Relaxed structures: LuWO4Cl

One point defect at a time was put into LuWO4Cl: O vacancy (site 1 of 4); W vacancy; Lu interstitial. The perfect cell has 28 atoms. Its lattice was held, and the atoms relaxed.

A neutral O vacancy (site 1 of 4) in LuWO4Cl (P-1), 28-atom cell, relaxed in PBEsol:
27
Lattice="3.531 -5.9434 -0.0517 -1.0717 -4.6995 6.5057 -7.4328 -1.8626 -6.1651" pbc="T T T"
Cl -6.42 -1.938 -4.806
W -4.351 -3.498 -4.451
O -5.697 -4.633 -3.811
O -0.323 -5.92 -2.116
O -4.446 -3.313 -2.12
O -6.265 -6.234 -1.934
O -1.052 -3.26 -1.912
Lu -2.74 -1.879 -1.944
Lu -5.096 -8.152 -1.845
Cl -3.103 -6.604 -1.791
W -5.743 -4.493 -1.581
O 0.622 -4.243 0.003
O -2.262 -10.295 0.117
O 0.482 -7.952 0.138
O -5.437 -8.31 0.285
W 0.671 -7.959 1.899
Cl -1.449 -6.338 1.859
Lu 0.267 -4.408 2.129
O -1.405 -3.019 2.1
Lu -2.37 -10.614 2.348
O 1.454 -6.28 2.268
O -3.978 -9.177 2.366
O -0.653 -9.144 2.487
O -4.685 -6.533 2.469
O 0.666 -7.776 4.129
W -0.657 -8.95 4.748
Cl -2.07 -4.649 4.819

A neutral W vacancy in LuWO4Cl (P-1), 28-atom cell, spin-polarized, relaxed in PBEsol (doubtful):
27
Lattice="3.531 -5.9434 -0.0517 -1.0717 -4.6995 6.5057 -7.4328 -1.8626 -6.1651" pbc="T T T"
Cl -6.009 -2.205 -5.205
W -3.871 -4.097 -4.293
O -5.263 -5.195 -4.046
O -4.289 -3.253 -2.553
O -0.303 -6.126 -2.291
O -3.593 -8.273 -2.04
O -7.241 -6.259 -1.901
O -1.181 -3.467 -1.935
Lu -2.739 -2.008 -1.768
O -3.049 -9.293 -1.673
Lu -5.932 -7.72 -1.22
Cl -4.478 -5.477 -0.386
O 0.495 -4.511 -0.091
O 0.632 -7.843 0.318
O -4.908 -8.643 0.426
Cl -1.375 -6.354 1.897
Lu -1.761 -11.009 2.003
W 0.813 -7.84 2.094
Lu 0.303 -4.358 2.133
O -1.234 -2.84 2.254
O -3.516 -9.819 2.475
O -0.45 -9.221 2.523
O -4.224 -6.926 2.488
O 1.496 -6.189 2.601
O 0.501 -7.751 4.28
W -0.768 -9.101 4.666
Cl -2.02 -4.734 4.896
